Relaxed structures: TaNbS2Se2

A uniaxial stress strained a sheet of TaNbS2Se2 along a shortest lattice vector. Positive strain is tensile. The atoms and the rest of the lattice relaxed, so that the only stress is the imposed one.

A sheet of TaNbS2Se2, -2% uniaxial strain along a shortest lattice vector, relaxed in PBEsol (Quantum ESPRESSO):
6
Lattice="3.3109 0 0 0 5.8654 0 0 0 16.4233" pbc="T T F"
Se 1.655 4.879 6.5
S 0 1.932 6.703
Ta 0 0 8.212
Nb 1.655 2.933 8.212
S 0 3.933 9.721
Se 1.655 0.987 9.923

A sheet of TaNbS2Se2, -1% uniaxial strain along a shortest lattice vector, relaxed in PBEsol (Quantum ESPRESSO):
6
Lattice="3.3447 0 0 0 5.8536 0 0 0 16.4233" pbc="T T F"
Se 1.672 4.877 6.506
S 0 1.936 6.708
Ta 0 0 8.212
Nb 1.672 2.927 8.212
S 0 3.918 9.715
Se 1.672 0.976 9.918

A sheet of TaNbS2Se2, +1% uniaxial strain along a shortest lattice vector, relaxed in PBEsol (Quantum ESPRESSO):
6
Lattice="3.4123 0 0 0 5.8333 0 0 0 16.4233" pbc="T T F"
Se 1.706 4.876 6.519
S 0 1.943 6.721
Ta 0 0 8.212
Nb 1.706 2.917 8.212
S 0 3.89 9.703
Se 1.706 0.957 9.904

A sheet of TaNbS2Se2, +2% uniaxial strain along a shortest lattice vector, relaxed in PBEsol (Quantum ESPRESSO):
6
Lattice="3.446 0 0 0 5.8215 0 0 0 16.4233" pbc="T T F"
Se 1.723 4.875 6.526
S 0 1.947 6.727
Ta 0 0 8.212
Nb 1.723 2.911 8.212
S 0 3.874 9.696
Se 1.723 0.946 9.898

A sheet of TaNbS2Se2, +2% uniaxial strain along a shortest lattice vector, other dimensions held, relaxed in PBEsol (Quantum ESPRESSO):
6
Lattice="3.446 0 0 0 5.8442 0 0 0 16.4233" pbc="T T F"
Se 1.723 4.892 6.528
S 0 1.952 6.73
Ta 0 0 8.212
Nb 1.723 2.922 8.212
S 0 3.892 9.693
Se 1.723 0.952 9.895
